ZrSi3C4 (P3m1)

The starting structure is that of SiC (P6_3mc), with 1/4 of the Si replaced by Zr in one ordered arrangement.

How was it computed?
The geometry is from PBEsol (VASP, 520 eV cutoff) under symmetry constraints. Single-point runs followed with the hybrid PBE0@PBE (GPAW). Values from the machine-learned potential SevenNet-0 follow a separate relaxation.

Computing times, on virtual CPUs of a shared server
Method | k-points | One run
PBEsol (VASP) | 14×14×4 | not given
r2SCAN (VASP) | 14×14×4 | not given
PBE0@PBE (GPAW) | 8×8×2 | 3.2 min on 2 CPUs
SevenNet-0 | n/a | under 1 s on 1 CPU
One run is the wall time to compute the 8-atom cell from scratch, at fixed geometry with those k-points, plus any analysis of its bands, orbitals and charges, which differs between methods.

A machine-learned potential finds that this structure, once disturbed, distorts and gains at least 75 meV per atom. The PBE0@PBE k-mesh misses a band edge, which was reached by a step of 0.62 eV along the PBEsol bands. The formation energy's elemental references include diamond-cubic C.

Where are the atoms?
{"space_group": "P3m1 (No. 156)", "abc_angstrom": [3.19, 3.19, 10.644], "angles": [90, 90, 120], "sites": [["C", "1c", 0.6667, 0.3333, 0.7776], ["C", "1b", 0.3333, 0.6667, 0.2415], ["C", "1a", 0, 0, 0.476], ["C", "1a", 0, 0, 0.0078], ["Si", "1c", 0.6667, 0.3333, 0.952], ["Si", "1b", 0.3333, 0.6667, 0.4222], ["Si", "1a", 0, 0, 0.1874], ["Zr", "1a", 0, 0, 0.6875]]}

What does the calculation predict?
Property | PBEsol | PBE0@PBE | SevenNet-0
Band gap (eV) | 0.50 | 1.71 | n/a
Formation energy (eV/atom) | −0.079 | n/a | −0.168
Volume per atom (Å³) | 11.72 | n/a | 11.81
Bulk modulus (GPa) | n/a | n/a | 199

In PBEsol the gap is direct; the valence edge is mainly C p; the conduction edge is mainly Zr d. The tight-binding model GFN1-xTB disagrees on the volume per atom, giving 12.66 Å³.

What is known of its stability?
At 0 K, SevenNet-0 finds no imaginary vibration in a supercell of 32 atoms.